Relaxed structures: CoCuAl2

In CoCuAl2, every Co atom was replaced by Ti or Ag. Each began in the structure of CoCuAl2, and the atoms and the lattice relaxed within its symmetry.

CoCuAl2 (Imm2), relaxed in LDA (VASP):
{"group": "Imm2", "cell": {"a": 3.319, "b": 3.624, "c": 7.871}, "sites": [["Al", "2a", 0, 0, 0.4989], ["Al", "2b", 0, 0.5, 0.2573], ["Co", "2a", 0, 0, 0.001], ["Cu", "2b", 0, 0.5, 0.75]]}

CoCuAl2 (Imm2), relaxed in GAM (VASP) (doubtful: it relaxed to a cell whose proportions differ from the given one's by over 8%):
{"group": "Imm2", "cell": {"a": 3.208, "b": 3.846, "c": 8.13}, "sites": [["Al", "2a", 0, 0, 0.4981], ["Al", "2b", 0, 0.5, 0.2609], ["Co", "2a", 0, 0, 0.9995], ["Cu", "2b", 0, 0.5, 0.7487]]}

CoCuAl2 (Imm2), relaxed in r2SCAN (our DFT code):
{"group": "Imm2", "cell": {"a": 3.215, "b": 3.773, "c": 8.033}, "sites": [["Al", "2a", 0, 0, 0.4969], ["Al", "2b", 0, 0.5, 0.2608], ["Co", "2a", 0, 0, 0.0003], ["Cu", "2b", 0, 0.5, 0.7492]]}

CoCuAl2 (Imm2), relaxed in HSEsol (our DFT code):
{"group": "Imm2", "cell": {"a": 3.197, "b": 3.724, "c": 8.022}, "sites": [["Al", "2a", 0, 0, 0.4981], ["Al", "2b", 0, 0.5, 0.2623], ["Co", "2a", 0, 0, 0.9983], ["Cu", "2b", 0, 0.5, 0.7484]]}

CoCuAl2 (Imm2), relaxed in HSE06 (our DFT code):
{"group": "Imm2", "cell": {"a": 3.216, "b": 3.758, "c": 8.092}, "sites": [["Al", "2a", 0, 0, 0.4983], ["Al", "2b", 0, 0.5, 0.2627], ["Co", "2a", 0, 0, 0.9978], ["Cu", "2b", 0, 0.5, 0.7484]]}

TiCuAl2 (I-4m2), relaxed in LDA (VASP):
{"group": "I-4m2", "cell": {"a": 3.764, "c": 7.995}, "sites": [["Al", "2a", 0, 0, 0], ["Al", "2c", 0, 0.5, 0.25], ["Cu", "2d", 0, 0.5, 0.75], ["Ti", "2b", 0, 0, 0.5]]}

TiCuAl2 (I-4m2), relaxed in GAM (VASP):
{"group": "I-4m2", "cell": {"a": 3.831, "c": 8.093}, "sites": [["Al", "2a", 0, 0, 0], ["Al", "2c", 0, 0.5, 0.25], ["Cu", "2d", 0, 0.5, 0.75], ["Ti", "2b", 0, 0, 0.5]]}

TiCuAl2 (started in I-4m2), relaxed in r2SCAN (our DFT code):
{"group": "Imm2", "cell": {"a": 3.808, "b": 3.809, "c": 8.103}, "sites": [["Al", "2a", 0, 0, 0.4982], ["Al", "2b", 0, 0.5, 0.2482], ["Cu", "2b", 0, 0.5, 0.7482], ["Ti", "2a", 0, 0, 0.9982]]}

TiCuAl2 (started in I-4m2), relaxed in HSEsol (our DFT code):
{"group": "Imm2", "cell": {"a": 3.79, "b": 3.791, "c": 8.089}, "sites": [["Al", "2a", 0, 0, 0.5017], ["Al", "2b", 0, 0.5, 0.2518], ["Cu", "2b", 0, 0.5, 0.7518], ["Ti", "2a", 0, 0, 0.0019]]}

TiCuAl2 (started in I-4m2), relaxed in HSE06 (our DFT code):
{"group": "Imm2", "cell": {"a": 3.816, "b": 3.816, "c": 8.18}, "sites": [["Al", "2a", 0, 0, 0.5017], ["Al", "2b", 0, 0.5, 0.2518], ["Cu", "2b", 0, 0.5, 0.7518], ["Ti", "2a", 0, 0, 0.0019]]}

AgCuAl2 (I-4m2), relaxed in LDA (VASP):
{"group": "I-4m2", "cell": {"a": 3.81, "c": 7.893}, "sites": [["Ag", "2a", 0, 0, 0], ["Al", "2b", 0, 0, 0.5], ["Al", "2d", 0, 0.5, 0.75], ["Cu", "2c", 0, 0.5, 0.25]]}

AgCuAl2 (started in I-4m2), relaxed in HSEsol (our DFT code):
{"group": "Imm2", "cell": {"a": 3.851, "b": 3.856, "c": 7.963}, "sites": [["Ag", "2a", 0, 0, 0.0018], ["Al", "2a", 0, 0, 0.5017], ["Al", "2b", 0, 0.5, 0.2518], ["Cu", "2b", 0, 0.5, 0.7519]]}

AgCuAl2 (started in I-4m2), relaxed in HSE06 (our DFT code):
{"group": "Imm2", "cell": {"a": 3.896, "b": 3.897, "c": 8.019}, "sites": [["Ag", "2a", 0, 0, 0.9982], ["Al", "2a", 0, 0, 0.4982], ["Al", "2b", 0, 0.5, 0.2482], ["Cu", "2b", 0, 0.5, 0.7482]]}

TiCuAl2 (Imm2), held on the lattice of CoCuAl2, relaxed in PBEsol (our DFT code):
{"group": "Imm2", "cell": {"a": 3.356, "b": 3.654, "c": 7.923}, "sites": [["Al", "2a", 0, 0, 0.4958], ["Al", "2b", 0, 0.5, 0.2517], ["Cu", "2b", 0, 0.5, 0.7532], ["Ti", "2a", 0, 0, 0.0065]]}

TiCuAl2 (Imm2), held on the lattice of CoCuAl2, relaxed in LDA (VASP):
{"group": "Imm2", "cell": {"a": 3.32, "b": 3.624, "c": 7.871}, "sites": [["Al", "2a", 0, 0, 0.4956], ["Al", "2b", 0, 0.5, 0.2518], ["Cu", "2b", 0, 0.5, 0.7532], ["Ti", "2a", 0, 0, 0.0067]]}

TiCuAl2 (Imm2), held on the lattice of CoCuAl2, relaxed in GAM (VASP) (doubtful: it relaxed to a cell whose proportions differ from the given one's by over 8%):
{"group": "Imm2", "cell": {"a": 3.207, "b": 3.846, "c": 8.13}, "sites": [["Al", "2a", 0, 0, 0.4937], ["Al", "2b", 0, 0.5, 0.251], ["Cu", "2b", 0, 0.5, 0.7551], ["Ti", "2a", 0, 0, 0.0075]]}

TiCuAl2 (Imm2), held on the lattice of CoCuAl2, relaxed in r2SCAN (our DFT code):
{"group": "Imm2", "cell": {"a": 3.215, "b": 3.772, "c": 8.032}, "sites": [["Al", "2a", 0, 0, 0.4914], ["Al", "2b", 0, 0.5, 0.2515], ["Cu", "2b", 0, 0.5, 0.755], ["Ti", "2a", 0, 0, 0.0094]]}

TiCuAl2 (Imm2), held on the lattice of CoCuAl2, relaxed in HSEsol (our DFT code):
{"group": "Imm2", "cell": {"a": 3.197, "b": 3.723, "c": 8.022}, "sites": [["Al", "2a", 0, 0, 0.492], ["Al", "2b", 0, 0.5, 0.2513], ["Cu", "2b", 0, 0.5, 0.7553], ["Ti", "2a", 0, 0, 0.0087]]}

TiCuAl2 (Imm2), held on the lattice of CoCuAl2, relaxed in HSE06 (our DFT code):
{"group": "Imm2", "cell": {"a": 3.216, "b": 3.758, "c": 8.092}, "sites": [["Al", "2a", 0, 0, 0.492], ["Al", "2b", 0, 0.5, 0.2511], ["Cu", "2b", 0, 0.5, 0.7557], ["Ti", "2a", 0, 0, 0.0085]]}
